Relaxed structures: Ag4CuAl3

In Ag4CuAl3, every Ag atom was replaced by Ni, Ir or Pt. Each began in the structure of Ag4CuAl3, and the atoms and the lattice relaxed within its symmetry.

Ag4CuAl3 (P2/m), relaxed in r2SCAN (our DFT code):
{"group": "P2/m", "cell": {"a": 4.859, "b": 2.874, "c": 9.02, "beta": 90.77}, "sites": [["Ag", "1a", 0, 0, 0], ["Ag", "1c", 0, 0, 0.5], ["Ag", "2m", 0.3538, 0, 0.7487], ["Al", "1e", 0.5, 0.5, 0], ["Al", "2n", 0.1598, 0.5, 0.2606], ["Cu", "1h", 0.5, 0.5, 0.5]]}

Ag4CuAl3 (P2/m), relaxed in PBEsol (our DFT code):
{"group": "P2/m", "cell": {"a": 4.757, "b": 2.893, "c": 8.982, "beta": 91.01}, "sites": [["Ag", "1a", 0, 0, 0], ["Ag", "1c", 0, 0, 0.5], ["Ag", "2m", 0.3632, 0, 0.7482], ["Al", "1e", 0.5, 0.5, 0], ["Al", "2n", 0.1469, 0.5, 0.2609], ["Cu", "1h", 0.5, 0.5, 0.5]]}

Ag4CuAl3 (P2/m), relaxed in optB86b-vdW (VASP):
{"group": "P2/m", "cell": {"a": 4.848, "b": 2.896, "c": 9.025, "beta": 90.88}, "sites": [["Ag", "1a", 0, 0, 0], ["Ag", "1c", 0, 0, 0.5], ["Ag", "2m", 0.3581, 0, 0.7485], ["Al", "1e", 0.5, 0.5, 0], ["Al", "2n", 0.1538, 0.5, 0.2604], ["Cu", "1h", 0.5, 0.5, 0.5]]}

Ag4CuAl3 (P2/m), relaxed in SG4 (VASP):
{"group": "P2/m", "cell": {"a": 4.765, "b": 2.885, "c": 8.992, "beta": 90.9}, "sites": [["Ag", "1a", 0, 0, 0], ["Ag", "1c", 0, 0, 0.5], ["Ag", "2m", 0.3609, 0, 0.7483], ["Al", "1e", 0.5, 0.5, 0], ["Al", "2n", 0.1486, 0.5, 0.2606], ["Cu", "1h", 0.5, 0.5, 0.5]]}

Ag4CuAl3 (P2/m), relaxed in HSE06 (our DFT code):
{"group": "P2/m", "cell": {"a": 4.882, "b": 2.88, "c": 9.136, "beta": 90.99}, "sites": [["Ag", "1a", 0, 0, 0], ["Ag", "1c", 0, 0, 0.5], ["Ag", "2m", 0.3535, 0, 0.7503], ["Al", "1e", 0.5, 0.5, 0], ["Al", "2n", 0.1587, 0.5, 0.2627], ["Cu", "1h", 0.5, 0.5, 0.5]]}

Ag4CuAl3 (P2/m), relaxed in HSE03 (our DFT code):
{"group": "P2/m", "cell": {"a": 4.89, "b": 2.881, "c": 9.144, "beta": 91.04}, "sites": [["Ag", "1a", 0, 0, 0], ["Ag", "1c", 0, 0, 0.5], ["Ag", "2m", 0.3536, 0, 0.7501], ["Al", "1e", 0.5, 0.5, 0], ["Al", "2n", 0.159, 0.5, 0.2627], ["Cu", "1h", 0.5, 0.5, 0.5]]}

Ag4CuAl3 (P2/m), relaxed in vdW-DF-cx (SIESTA):
{"group": "P2/m", "cell": {"a": 4.795, "b": 2.91, "c": 9.057, "beta": 90.64}, "sites": [["Ag", "1a", 0, 0, 0], ["Ag", "1c", 0, 0, 0.5], ["Ag", "2m", 0.3623, 0, 0.7466], ["Al", "1e", 0.5, 0.5, 0], ["Al", "2n", 0.1469, 0.5, 0.26], ["Cu", "1h", 0.5, 0.5, 0.5]]}

Ni4CuAl3 (Pmmm), relaxed in PBEsol (our DFT code) (doubtful: it relaxed to a cell whose proportions differ from the given one's by over 8%):
{"group": "Pmmm", "cell": {"a": 3.186, "b": 3.793, "c": 7.599}, "sites": [["Al", "1f", 0.5, 0.5, 0], ["Al", "2s", 0.5, 0, 0.2604], ["Cu", "1h", 0.5, 0.5, 0.5], ["Ni", "1a", 0, 0, 0], ["Ni", "1c", 0, 0, 0.5], ["Ni", "2r", 0, 0.5, 0.2481]]}

Ni4CuAl3 (started in Pmmm), relaxed in SG4 (VASP):
{"group": "P2/m", "cell": {"a": 3.898, "b": 3.029, "c": 7.798, "beta": 90.05}, "sites": [["Al", "1e", 0.5, 0.5, 0], ["Al", "2n", 0.0002, 0.5, 0.2582], ["Cu", "1h", 0.5, 0.5, 0.5], ["Ni", "1a", 0, 0, 0], ["Ni", "1c", 0, 0, 0.5], ["Ni", "2m", 0.4998, 0, 0.7523]]}

Ni4CuAl3 (started in Pmmm), relaxed in HSE03 (our DFT code):
{"group": "P2/m", "cell": {"a": 3.964, "b": 2.959, "c": 7.909, "beta": 90.01}, "sites": [["Al", "1e", 0.5, 0.5, 0], ["Al", "2n", 0.0001, 0.5, 0.2586], ["Cu", "1h", 0.5, 0.5, 0.5], ["Ni", "1a", 0, 0, 0], ["Ni", "1c", 0, 0, 0.5], ["Ni", "2m", 0.4999, 0, 0.757]]}

Ni4CuAl3 (started in Pmmm), relaxed in vdW-DF-cx (SIESTA):
{"group": "P2/m", "cell": {"a": 3.925, "b": 3.03, "c": 7.853, "beta": 90.03}, "sites": [["Al", "1e", 0.5, 0.5, 0], ["Al", "2n", 0.0002, 0.5, 0.2578], ["Cu", "1h", 0.5, 0.5, 0.5], ["Ni", "1a", 0, 0, 0], ["Ni", "1c", 0, 0, 0.5], ["Ni", "2m", 0.4998, 0, 0.7521]]}

Ir4CuAl3 (Pmmm), relaxed in PBEsol (our DFT code):
{"group": "Pmmm", "cell": {"a": 2.978, "b": 4.203, "c": 8.42}, "sites": [["Al", "1f", 0.5, 0.5, 0], ["Al", "2s", 0.5, 0, 0.2544], ["Cu", "1h", 0.5, 0.5, 0.5], ["Ir", "1a", 0, 0, 0], ["Ir", "1c", 0, 0, 0.5], ["Ir", "2r", 0, 0.5, 0.2465]]}

Ir4CuAl3 (Pmmm), relaxed in SG4 (VASP):
{"group": "Pmmm", "cell": {"a": 2.978, "b": 4.203, "c": 8.421}, "sites": [["Al", "1f", 0.5, 0.5, 0], ["Al", "2s", 0.5, 0, 0.2543], ["Cu", "1h", 0.5, 0.5, 0.5], ["Ir", "1a", 0, 0, 0], ["Ir", "1c", 0, 0, 0.5], ["Ir", "2r", 0, 0.5, 0.2466]]}

Ir4CuAl3 (Pmmm), relaxed in HSE03 (our DFT code):
{"group": "Pmmm", "cell": {"a": 2.979, "b": 4.216, "c": 8.413}, "sites": [["Al", "1f", 0.5, 0.5, 0], ["Al", "2s", 0.5, 0, 0.2553], ["Cu", "1h", 0.5, 0.5, 0.5], ["Ir", "1a", 0, 0, 0], ["Ir", "1c", 0, 0, 0.5], ["Ir", "2r", 0, 0.5, 0.2448]]}

Ir4CuAl3 (Pmmm), relaxed in vdW-DF-cx (SIESTA):
{"group": "Pmmm", "cell": {"a": 2.994, "b": 4.228, "c": 8.465}, "sites": [["Al", "1f", 0.5, 0.5, 0], ["Al", "2s", 0.5, 0, 0.2546], ["Cu", "1h", 0.5, 0.5, 0.5], ["Ir", "1a", 0, 0, 0], ["Ir", "1c", 0, 0, 0.5], ["Ir", "2r", 0, 0.5, 0.2466]]}

Pt4CuAl3 (P2/m), unstable to distortion according to a learned potential, relaxed in PBEsol (our DFT code):
{"group": "P2/m", "cell": {"a": 4.501, "b": 2.815, "c": 8.848, "beta": 93.3}, "sites": [["Al", "1e", 0.5, 0.5, 0], ["Al", "2n", 0.091, 0.5, 0.2603], ["Cu", "1h", 0.5, 0.5, 0.5], ["Pt", "1a", 0, 0, 0], ["Pt", "1c", 0, 0, 0.5], ["Pt", "2m", 0.4153, 0, 0.7584]]}

Pt4CuAl3 (P2/m), unstable to distortion according to a learned potential, relaxed in optB86b-vdW (VASP):
{"group": "P2/m", "cell": {"a": 4.525, "b": 2.833, "c": 8.913, "beta": 93.51}, "sites": [["Al", "1e", 0.5, 0.5, 0], ["Al", "2n", 0.0858, 0.5, 0.2604], ["Cu", "1h", 0.5, 0.5, 0.5], ["Pt", "1a", 0, 0, 0], ["Pt", "1c", 0, 0, 0.5], ["Pt", "2m", 0.4212, 0, 0.7594]]}

Pt4CuAl3 (P2/m), unstable to distortion according to a learned potential, relaxed in SG4 (VASP):
{"group": "P2/m", "cell": {"a": 4.498, "b": 2.812, "c": 8.838, "beta": 93.17}, "sites": [["Al", "1e", 0.5, 0.5, 0], ["Al", "2n", 0.0923, 0.5, 0.2601], ["Cu", "1h", 0.5, 0.5, 0.5], ["Pt", "1a", 0, 0, 0], ["Pt", "1c", 0, 0, 0.5], ["Pt", "2m", 0.4134, 0, 0.7583]]}

Pt4CuAl3 (P2/m), unstable to distortion according to a learned potential, relaxed in HSE06 (our DFT code):
{"group": "P2/m", "cell": {"a": 4.512, "b": 2.822, "c": 8.877, "beta": 92.92}, "sites": [["Al", "1e", 0.5, 0.5, 0], ["Al", "2n", 0.085, 0.5, 0.261], ["Cu", "1h", 0.5, 0.5, 0.5], ["Pt", "1a", 0, 0, 0], ["Pt", "1c", 0, 0, 0.5], ["Pt", "2m", 0.4195, 0, 0.7611]]}

Pt4CuAl3 (P2/m), unstable to distortion according to a learned potential, relaxed in HSE03 (our DFT code):
{"group": "P2/m", "cell": {"a": 4.516, "b": 2.823, "c": 8.884, "beta": 93.03}, "sites": [["Al", "1e", 0.5, 0.5, 0], ["Al", "2n", 0.0844, 0.5, 0.2609], ["Cu", "1h", 0.5, 0.5, 0.5], ["Pt", "1a", 0, 0, 0], ["Pt", "1c", 0, 0, 0.5], ["Pt", "2m", 0.4205, 0, 0.761]]}

Pt4CuAl3 (P2/m), unstable to distortion according to a learned potential, relaxed in vdW-DF-cx (SIESTA):
{"group": "P2/m", "cell": {"a": 4.528, "b": 2.831, "c": 8.905, "beta": 93.23}, "sites": [["Al", "1e", 0.5, 0.5, 0], ["Al", "2n", 0.0885, 0.5, 0.26], ["Cu", "1h", 0.5, 0.5, 0.5], ["Pt", "1a", 0, 0, 0], ["Pt", "1c", 0, 0, 0.5], ["Pt", "2m", 0.4175, 0, 0.7577]]}

Pt4CuAl3 (P2/m), held on the lattice of Ag4CuAl3, relaxed in r2SCAN (our DFT code):
{"group": "P2/m", "cell": {"a": 4.859, "b": 2.874, "c": 9.02, "beta": 90.78}, "sites": [["Al", "1e", 0.5, 0.5, 0], ["Al", "2n", 0.0936, 0.5, 0.2596], ["Cu", "1h", 0.5, 0.5, 0.5], ["Pt", "1a", 0, 0, 0], ["Pt", "1c", 0, 0, 0.5], ["Pt", "2m", 0.4171, 0, 0.7639]]}

Pt4CuAl3 (P2/m), held on the lattice of Ag4CuAl3, relaxed in PBEsol (our DFT code):
{"group": "P2/m", "cell": {"a": 4.756, "b": 2.893, "c": 8.984, "beta": 91.01}, "sites": [["Al", "1e", 0.5, 0.5, 0], ["Al", "2n", 0.093, 0.5, 0.2605], ["Cu", "1h", 0.5, 0.5, 0.5], ["Pt", "1a", 0, 0, 0], ["Pt", "1c", 0, 0, 0.5], ["Pt", "2m", 0.4128, 0, 0.7614]]}

Pt4CuAl3 (P2/m), held on the lattice of Ag4CuAl3, relaxed in SG4 (VASP):
{"group": "P2/m", "cell": {"a": 4.765, "b": 2.885, "c": 8.992, "beta": 90.9}, "sites": [["Al", "1e", 0.5, 0.5, 0], ["Al", "2n", 0.0942, 0.5, 0.2601], ["Cu", "1h", 0.5, 0.5, 0.5], ["Pt", "1a", 0, 0, 0], ["Pt", "1c", 0, 0, 0.5], ["Pt", "2m", 0.4104, 0, 0.7613]]}

Pt4CuAl3 (P2/m), held on the lattice of Ag4CuAl3, relaxed in HSE03 (our DFT code):
{"group": "P2/m", "cell": {"a": 4.888, "b": 2.882, "c": 9.145, "beta": 91.03}, "sites": [["Al", "1e", 0.5, 0.5, 0], ["Al", "2n", 0.0761, 0.5, 0.2606], ["Cu", "1h", 0.5, 0.5, 0.5], ["Pt", "1a", 0, 0, 0], ["Pt", "1c", 0, 0, 0.5], ["Pt", "2m", 0.4269, 0, 0.7691]]}

Pt4CuAl3 (P2/m), held on the lattice of Ag4CuAl3, relaxed in vdW-DF-cx (SIESTA):
{"group": "P2/m", "cell": {"a": 4.795, "b": 2.91, "c": 9.057, "beta": 90.64}, "sites": [["Al", "1e", 0.5, 0.5, 0], ["Al", "2n", 0.0873, 0.5, 0.2598], ["Cu", "1h", 0.5, 0.5, 0.5], ["Pt", "1a", 0, 0, 0], ["Pt", "1c", 0, 0, 0.5], ["Pt", "2m", 0.4179, 0, 0.7614]]}
